Relaxed structures: KB3H3

In KB3H3, one K atom in 8 was replaced by Na, Sr or Cs. All runs used one cell of 56 atoms, in which the atoms and the lattice relaxed.

Na substituting for K in KB3H3 (Fm-3m), 1 in 8, relaxed in PBEsol (VASP):
{"group": "P-43m", "cell": {"a": 8.638}, "sites": [["B", "12i", 0.1131, 0.2542, 0.7458], ["B", "12i", 0.2542, 0.2542, 0.6044], ["H", "12i", 0.0274, 0.2543, 0.2543], ["H", "12i", 0.2536, 0.2536, 0.4642], ["K", "1a", 0, 0, 0], ["K", "3c", 0, 0.5, 0.5], ["K", "3d", 0, 0, 0.5], ["Na", "1b", 0.5, 0.5, 0.5]]}

Sr substituting for K in KB3H3 (Fm-3m), 1 in 8, spin-polarized, relaxed in PBEsol (VASP):
{"group": "P-43m", "cell": {"a": 8.598}, "sites": [["B", "12i", 0.1146, 0.2563, 0.7437], ["B", "12i", 0.2569, 0.2569, 0.601], ["H", "12i", 0.0265, 0.2564, 0.2564], ["H", "12i", 0.2565, 0.2565, 0.4599], ["K", "1a", 0, 0, 0], ["K", "3c", 0, 0.5, 0.5], ["K", "3d", 0, 0, 0.5], ["Sr", "1b", 0.5, 0.5, 0.5]]}

Cs substituting for K in KB3H3 (Fm-3m), 1 in 8, relaxed in PBEsol (VASP):
{"group": "P-43m", "cell": {"a": 8.815}, "sites": [["B", "12i", 0.1053, 0.2439, 0.7561], ["B", "12i", 0.2438, 0.2438, 0.6178], ["Cs", "1b", 0.5, 0.5, 0.5], ["H", "12i", 0.0322, 0.2441, 0.2441], ["H", "12i", 0.2437, 0.2437, 0.48], ["K", "1a", 0, 0, 0], ["K", "3c", 0, 0.5, 0.5], ["K", "3d", 0, 0, 0.5]]}
